Relaxed structures: KCdCO3F

In KCdCO3F, one K atom in 6 was replaced by Rb or Ba. All runs used one cell of 42 atoms, in which the atoms and the lattice relaxed.

KCdCO3F (P-6c2), relaxed in r2SCAN+SOC:
{"group": "P-6c2", "cell": {"a": 5.124, "c": 8.9}, "sites": [["C", "2d", "1/3", "2/3", 0.25], ["Cd", "2f", "2/3", "1/3", 0.25], ["F", "2e", "2/3", "1/3", 0], ["K", "2a", 0, 0, 0], ["O", "6k", 0.1306, 0.3859, 0.75]]}

Rb substituting for K in KCdCO3F (P-6c2), 1 in 6, relaxed in r2SCAN:
{"group": "P321", "cell": {"a": 8.9, "c": 8.933}, "sites": [["C", "6g", 0.0014, 0.6668, 0.7475], ["Cd", "6g", 0.001, 0.3349, 0.2507], ["F", "3e", 0, 0.3355, 0], ["F", "3f", 0, 0.3416, 0.5], ["K", "1b", 0, 0, 0.5], ["K", "2d", "1/3", "2/3", 0.0002], ["K", "2d", "1/3", "2/3", 0.5007], ["O", "6g", 0.0443, 0.8278, 0.7419], ["O", "6g", 0.1196, 0.6242, 0.751], ["O", "6g", 0.1599, 0.7085, 0.2502], ["Rb", "1a", 0, 0, 0]]}

Rb substituting for K in KCdCO3F (P-6c2), 1 in 6, relaxed in PBEsol:
{"group": "P321", "cell": {"a": 8.906, "c": 8.941}, "sites": [["C", "6g", 0.0012, 0.667, 0.7477], ["Cd", "6g", 0.0009, 0.3347, 0.2507], ["F", "3e", 0, 0.335, 0], ["F", "3f", 0, 0.3419, 0.5], ["K", "1b", 0, 0, 0.5], ["K", "2d", "1/3", "2/3", 0.0002], ["K", "2d", "1/3", "2/3", 0.5008], ["O", "6g", 0.0473, 0.8292, 0.7426], ["O", "6g", 0.1176, 0.6211, 0.751], ["O", "6g", 0.1612, 0.7119, 0.2503], ["Rb", "1a", 0, 0, 0]]}

Rb substituting for K in KCdCO3F (P-6c2), 1 in 6, relaxed in r2SCAN+SOC:
{"group": "P321", "cell": {"a": 8.899, "c": 8.932}, "sites": [["C", "6g", 0.0014, 0.6669, 0.7474], ["Cd", "6g", 0.001, 0.3349, 0.2507], ["F", "3e", 0, 0.3358, 0], ["F", "3f", 0, 0.3414, 0.5], ["K", "1b", 0, 0, 0.5], ["K", "2d", "1/3", "2/3", 0.0002], ["K", "2d", "1/3", "2/3", 0.5007], ["O", "6g", 0.0444, 0.8279, 0.7419], ["O", "6g", 0.1196, 0.6241, 0.7509], ["O", "6g", 0.1599, 0.7086, 0.2503], ["Rb", "1a", 0, 0, 0]]}

Ba substituting for K in KCdCO3F (P-6c2), 1 in 6, relaxed in r2SCAN:
{"group": "P321", "cell": {"a": 8.911, "c": 8.969}, "sites": [["Ba", "1a", 0, 0, 0], ["C", "6g", 0.0004, 0.6688, 0.7534], ["Cd", "6g", 0.0008, 0.3394, 0.7479], ["F", "3e", 0, 0.3082, 0], ["F", "3f", 0, 0.3343, 0.5], ["K", "1b", 0, 0, 0.5], ["K", "2d", "1/3", "2/3", 0.001], ["K", "2d", "1/3", "2/3", 0.4996], ["O", "6g", 0.0372, 0.8285, 0.754], ["O", "6g", 0.124, 0.6336, 0.7539], ["O", "6g", 0.1584, 0.7043, 0.2477]]}

Ba substituting for K in KCdCO3F (P-6c2), 1 in 6, relaxed in PBEsol:
{"group": "P321", "cell": {"a": 8.913, "c": 8.966}, "sites": [["Ba", "1a", 0, 0, 0], ["C", "6g", 0.0005, 0.6687, 0.2455], ["Cd", "6g", 0.0011, 0.3384, 0.7482], ["F", "3e", 0, 0.3027, 0], ["F", "3f", 0, 0.3339, 0.5], ["K", "1b", 0, 0, 0.5], ["K", "2d", "1/3", "2/3", 0.0011], ["K", "2d", "1/3", "2/3", 0.4995], ["O", "6g", 0.0398, 0.8294, 0.7549], ["O", "6g", 0.1212, 0.6295, 0.7554], ["O", "6g", 0.1607, 0.708, 0.247]]}

Ba substituting for K in KCdCO3F (P-6c2), 1 in 6, relaxed in r2SCAN+SOC:
{"group": "P321", "cell": {"a": 8.91, "c": 8.967}, "sites": [["Ba", "1a", 0, 0, 0], ["C", "6g", 0.0003, 0.6688, 0.7534], ["Cd", "6g", 0.0008, 0.3394, 0.7479], ["F", "3e", 0, 0.3083, 0], ["F", "3f", 0, 0.3342, 0.5], ["K", "1b", 0, 0, 0.5], ["K", "2d", "1/3", "2/3", 0.001], ["K", "2d", "1/3", "2/3", 0.4997], ["O", "6g", 0.0372, 0.8285, 0.7541], ["O", "6g", 0.1239, 0.6336, 0.7539], ["O", "6g", 0.1584, 0.7043, 0.2478]]}
